Relaxed structures: Ga2Te5

In Ga2Te5, one Ga atom in 8 was replaced by Rh or Ta. All runs used one cell of 28 atoms, in which the atoms and the lattice relaxed.

Rh substituting for Ga in Ga2Te5 (I4/m), 1 in 8, relaxed in r2SCAN (VASP):
28
Lattice="-0.0081 -8.2055 -7.0963 -7.954 0.1189 6.9524 -8.0221 -0.0652 -7.027" pbc="T T T"
Te -5.566 -6.913 -10.586
Ga -8.105 -4.117 -8.741
Te -10.652 -6.717 -7.197
Te -2.708 -6.798 -7.126
Te -6.591 -5.527 -7.089
Te -9.595 -2.816 -7.003
Ga -12.039 -8.114 -5.416
Ga -8.035 -4.151 -5.343
Te -1.015 -5.234 -3.879
Te -3.856 -4.028 -3.677
Te -5.389 -6.734 -3.642
Te -9.485 -5.565 -3.644
Te -12.195 -4.033 -3.603
Te -6.628 -2.685 -3.628
Te -10.584 -1.448 -3.524
Ga -8.069 -4.128 -1.947
Ga -4.059 -0.072 -1.77
Ga -12.02 0 -1.809
Te -6.639 -5.491 -0.213
Te -13.345 -1.432 -0.029
Te -8.035 -0.043 -0.02
Te -0.094 -0.018 0.002
Te -9.161 -2.843 0.106
Te -5.407 -1.541 0.051
Rh -7.306 -3.764 1.621
Ga -4.034 -0.026 1.761
Te -10.51 -1.246 3.417
Te -6.691 -2.296 3.654

Rh substituting for Ga in Ga2Te5 (I4/m), 1 in 8, relaxed in PBEsol (VASP) (doubtful: this method may have relaxed the cell to another structure than the given one):
28
Lattice="0.0818 -8.02 -6.9849 -7.6174 0.1917 6.8564 -7.6422 -0.0034 -6.8854" pbc="T T T"
Te -5.417 -6.906 -10.36
Ga -7.713 -3.943 -8.583
Te -10.154 -6.313 -7.076
Te -7.634 -7.914 -7.027
Te -2.479 -6.536 -6.994
Te -6.108 -5.283 -6.948
Te -9.255 -2.673 -6.857
Te -7.67 -0.034 -6.834
Ga -11.388 -7.833 -5.286
Ga -7.645 -3.986 -5.213
Te -0.76 -5.153 -3.94
Te -5.21 -6.518 -3.573
Te -9.092 -5.46 -3.583
Te -3.582 -3.96 -3.638
Te -11.935 -3.891 -3.581
Te -6.271 -2.51 -3.491
Te -10.043 -1.402 -3.454
Ga -7.737 -4.008 -1.851
Ga -11.481 0.065 -1.764
Ga -3.791 -0.104 -1.743
Te -6.09 -5.29 -0.237
Te -12.688 -1.455 0.031
Te -5.226 -1.539 0.123
Te -8.777 -2.693 0.208
Rh -6.68 -3.458 1.564
Ga -3.866 0.027 1.769
Te -9.836 -1.119 3.36
Te -6.471 -1.928 3.644

Ta substituting for Ga in Ga2Te5 (I4/m), 1 in 8, spin-polarized, relaxed in r2SCAN (VASP):
{"group": "I-4", "cell": {"a": 11.525, "c": 13.934}, "sites": [["Ga", "2a", 0, 0, 0], ["Ga", "2c", 0, 0.5, 0.25], ["Ga", "2d", 0, 0.5, 0.75], ["Ga", "4e", 0, 0, 0.2489], ["Ga", "4f", 0, 0.5, 0.5005], ["Ta", "2b", 0, 0, 0.5], ["Te", "8g", 0.0009, 0.3258, 0.6254], ["Te", "8g", 0.004, 0.3263, 0.1242], ["Te", "8g", 0.0044, 0.8234, 0.3712], ["Te", "8g", 0.0046, 0.8247, 0.8765], ["Te", "8g", 0.2468, 0.2469, 0.8747]]}

Ta substituting for Ga in Ga2Te5 (I4/m), 1 in 8, spin-polarized, relaxed in PBEsol (VASP):
{"group": "I-4", "cell": {"a": 11.111, "c": 13.722}, "sites": [["Ga", "2a", 0, 0, 0], ["Ga", "2c", 0, 0.5, 0.25], ["Ga", "2d", 0, 0.5, 0.75], ["Ga", "4e", 0, 0, 0.2486], ["Ga", "4f", 0, 0.5, 0.5004], ["Ta", "2b", 0, 0, 0.5], ["Te", "8g", 0.0103, 0.3169, 0.6249], ["Te", "8g", 0.0129, 0.8165, 0.3731], ["Te", "8g", 0.0144, 0.3176, 0.1235], ["Te", "8g", 0.0145, 0.8154, 0.8773], ["Te", "8g", 0.2454, 0.2467, 0.8765]]}
